Crystal record: BaSr2CaSn2Ti2O12 (R3m)

This crystal was modelled from BaSr3Zr2Ti2O12 (R3m) by replacing 33.3% of the Sr by Ca in an ordered pattern, then replacing Zr by Sn.

r2SCAN: meta-GGA DFT (VASP), gave the structure
HSE06: hybrid DFT (VASP), at the r2SCAN geometry
PBEsol: plane-wave DFT (VASP), relaxed for itself

Computing times, on virtual CPUs of a shared Intel Xeon server
Method | k-points | One run
r2SCAN (VASP) | 5×5×5 | 4 min on 4 CPUs
PBEsol (VASP) | 5×5×5 | 4.7 min on 2 CPUs
r2SCAN+rVV10 (VASP) | 5×5×5 | 8.3 min on 2 CPUs
TASK (VASP) | 5×5×5 | 38 min on 2 CPUs
DD-RSH-CAM (VASP) | 3×3×3 | 24 min on 16 CPUs
HSE06 (VASP) | 3×3×3 | 18 min on 16 CPUs
One run is the wall time to compute the 20-atom cell from scratch, at fixed geometry with those k-points, plus any analysis of its bands, orbitals and charges, which differs between methods. One run of DD-RSH-CAM (VASP) leaves out the run for its permittivity.

A machine-learned potential finds that this structure, once disturbed, distorts and gains at least 27 meV per atom.

The crystal is trigonal, R3m (No. 160, hexagonal axes), with a = 5.651 Å, c = 27.857 Å. Its sites are O 9b (0.1683, 0.3365, 0.3319), 9b (0.1687, 0.3374, 0.0869), 9b (0.0018, 0.5009, 0.2509), 9b (0.3457, 0.1728, 0.1697); Ti 3a (0, 0, 0.8806), 3a (0, 0, 0.6279); Ca 3a (0, 0, 0.7664); Sr 3a (0, 0, 0.5054), 3a (0, 0, 0.2523); Sn 3a (0, 0, 0.3766), 3a (0, 0, 0.1289); Ba 3a (0, 0, 0.0025).

Band gap (eV): r2SCAN gives 2.97, HSE06 gives 4.12, PBEsol gives 2.53
Formation energy (eV/atom): r2SCAN gives −2.955, PBEsol gives −2.770
Volume per atom (Å³): r2SCAN gives 12.84, PBEsol gives 12.74
Harmonic-mean electron mass (m_e): r2SCAN gives 1.398, PBEsol gives 1.279

In r2SCAN the gap is direct; the valence edge is mainly O p; the conduction edge is mainly Ti d. The hybrid DD-RSH-CAM in the program VASP disagrees on the band gap, giving 5.37 eV.

At 0 K, the machine-learned potential MACE-MPA-0 finds it unstable, with imaginary vibration at the zone centre (down to 184i cm⁻¹).